Relaxed structures: SrTiO3

In SrTiO3, one Ti atom in 8 was replaced by K or Ba. All runs used one cell of 40 atoms, in which the atoms and the lattice relaxed.

SrTiO3 (I4/mcm), relaxed in r2SCANh:
{"group": "I4/mcm", "cell": {"a": 5.504, "c": 7.8}, "sites": [["O", "4a", 0, 0, 0.25], ["O", "8h", 0.2359, 0.2641, 0], ["Sr", "4b", 0, 0.5, 0.25], ["Ti", "4c", 0, 0, 0]]}

K substituting for Ti in SrTiO3 (I4/mcm), 1 in 8, spin-polarized, relaxed in r2SCAN:
{"group": "I4/m", "cell": {"a": 7.866, "c": 16.285}, "sites": [["K", "2a", 0, 0, 0], ["O", "4e", 0, 0, 0.1434], ["O", "4e", 0, 0, 0.3815], ["O", "8g", 0, 0.5, 0.1256], ["O", "8h", 0.048, 0.2496, 0.5], ["O", "8h", 0.0936, 0.2834, 0], ["O", "16i", 0.0097, 0.7478, 0.256], ["Sr", "16i", 0.2484, 0.2484, 0.3666], ["Ti", "2b", 0, 0, 0.5], ["Ti", "4c", 0, 0.5, 0], ["Ti", "4d", 0, 0.5, 0.25], ["Ti", "4e", 0, 0, 0.2517]]}

K substituting for Ti in SrTiO3 (I4/mcm), 1 in 8, spin-polarized, relaxed in PBEsol:
{"group": "I4/m", "cell": {"a": 7.841, "c": 16.137}, "sites": [["K", "2a", 0, 0, 0], ["O", "4e", 0, 0, 0.1438], ["O", "4e", 0, 0, 0.3808], ["O", "8g", 0, 0.5, 0.1264], ["O", "8h", 0.053, 0.2487, 0.5], ["O", "8h", 0.0814, 0.2806, 0], ["O", "16i", 0.013, 0.7478, 0.2571], ["Sr", "16i", 0.2494, 0.2501, 0.3698], ["Ti", "2b", 0, 0, 0.5], ["Ti", "4c", 0, 0.5, 0], ["Ti", "4d", 0, 0.5, 0.25], ["Ti", "4e", 0, 0, 0.2535]]}

K substituting for Ti in SrTiO3 (I4/mcm), 1 in 8, spin-polarized, relaxed in r2SCANh:
{"group": "I4/m", "cell": {"a": 7.847, "c": 16.234}, "sites": [["K", "2a", 0, 0, 0], ["O", "4e", 0, 0, 0.1435], ["O", "4e", 0, 0, 0.3816], ["O", "8g", 0, 0.5, 0.1256], ["O", "8h", 0.0458, 0.2502, 0.5], ["O", "8h", 0.0932, 0.2828, 0], ["O", "16i", 0.0084, 0.7476, 0.2559], ["Sr", "16i", 0.2482, 0.7518, 0.3666], ["Ti", "2b", 0, 0, 0.5], ["Ti", "4c", 0, 0.5, 0], ["Ti", "4d", 0, 0.5, 0.25], ["Ti", "4e", 0, 0, 0.2516]]}

K substituting for Ti in SrTiO3 (I4/mcm), 1 in 8, spin-polarized, relaxed in HSE06:
{"group": "I4/m", "cell": {"a": 7.856, "c": 16.233}, "sites": [["K", "2a", 0, 0, 0], ["O", "4e", 0, 0, 0.1438], ["O", "4e", 0, 0, 0.3818], ["O", "8g", 0, 0.5, 0.1258], ["O", "8h", 0.0439, 0.2503, 0.5], ["O", "8h", 0.0936, 0.2837, 0], ["O", "16i", 0.0076, 0.7475, 0.2559], ["Sr", "16i", 0.2468, 0.7518, 0.3665], ["Ti", "2b", 0, 0, 0.5], ["Ti", "4c", 0, 0.5, 0], ["Ti", "4d", 0, 0.5, 0.25], ["Ti", "4e", 0, 0, 0.2512]]}

Ba substituting for Ti in SrTiO3 (I4/mcm), 1 in 8, spin-polarized, relaxed in r2SCAN:
{"group": "I4/m", "cell": {"a": 7.895, "c": 16.358}, "sites": [["Ba", "2a", 0, 0, 0], ["O", "4e", 0, 0, 0.1453], ["O", "4e", 0, 0, 0.3808], ["O", "8g", 0, 0.5, 0.1259], ["O", "8h", 0.0544, 0.2499, 0.5], ["O", "8h", 0.0885, 0.2814, 0], ["O", "16i", 0.0094, 0.748, 0.2567], ["Sr", "16i", 0.2429, 0.2436, 0.3674], ["Ti", "2b", 0, 0, 0.5], ["Ti", "4c", 0, 0.5, 0], ["Ti", "4d", 0, 0.5, 0.25], ["Ti", "4e", 0, 0, 0.2536]]}

Ba substituting for Ti in SrTiO3 (I4/mcm), 1 in 8, spin-polarized, relaxed in PBEsol:
{"group": "I4/m", "cell": {"a": 7.849, "c": 16.286}, "sites": [["Ba", "2a", 0, 0, 0], ["O", "4e", 0, 0, 0.1448], ["O", "4e", 0, 0, 0.3805], ["O", "8g", 0, 0.5, 0.1258], ["O", "8h", 0.0557, 0.2496, 0.5], ["O", "8h", 0.09, 0.2807, 0], ["O", "16i", 0.0134, 0.748, 0.2569], ["Sr", "16i", 0.2422, 0.244, 0.3676], ["Ti", "2b", 0, 0, 0.5], ["Ti", "4c", 0, 0.5, 0], ["Ti", "4d", 0, 0.5, 0.25], ["Ti", "4e", 0, 0, 0.2538]]}

Ba substituting for Ti in SrTiO3 (I4/mcm), 1 in 8, spin-polarized, relaxed in r2SCANh:
{"group": "I4/m", "cell": {"a": 7.869, "c": 16.308}, "sites": [["Ba", "2a", 0, 0, 0], ["O", "4e", 0, 0, 0.1454], ["O", "4e", 0, 0, 0.3809], ["O", "8g", 0, 0.5, 0.1258], ["O", "8h", 0.0531, 0.2506, 0.5], ["O", "8h", 0.0873, 0.28, 0], ["O", "16i", 0.009, 0.7479, 0.2566], ["Sr", "16i", 0.2425, 0.2436, 0.3676], ["Ti", "2b", 0, 0, 0.5], ["Ti", "4c", 0, 0.5, 0], ["Ti", "4d", 0, 0.5, 0.25], ["Ti", "4e", 0, 0, 0.2534]]}

Ba substituting for Ti in SrTiO3 (I4/mcm), 1 in 8, spin-polarized, relaxed in HSE06:
{"group": "I4/m", "cell": {"a": 7.871, "c": 16.3}, "sites": [["Ba", "2a", 0, 0, 0], ["O", "4e", 0, 0, 0.1454], ["O", "4e", 0, 0, 0.3812], ["O", "8g", 0, 0.5, 0.1258], ["O", "8h", 0.0516, 0.251, 0.5], ["O", "8h", 0.0862, 0.2793, 0], ["O", "16i", 0.0084, 0.7478, 0.2568], ["Sr", "16i", 0.2419, 0.2424, 0.3677], ["Ti", "2b", 0, 0, 0.5], ["Ti", "4c", 0, 0.5, 0], ["Ti", "4d", 0, 0.5, 0.25], ["Ti", "4e", 0, 0, 0.2529]]}
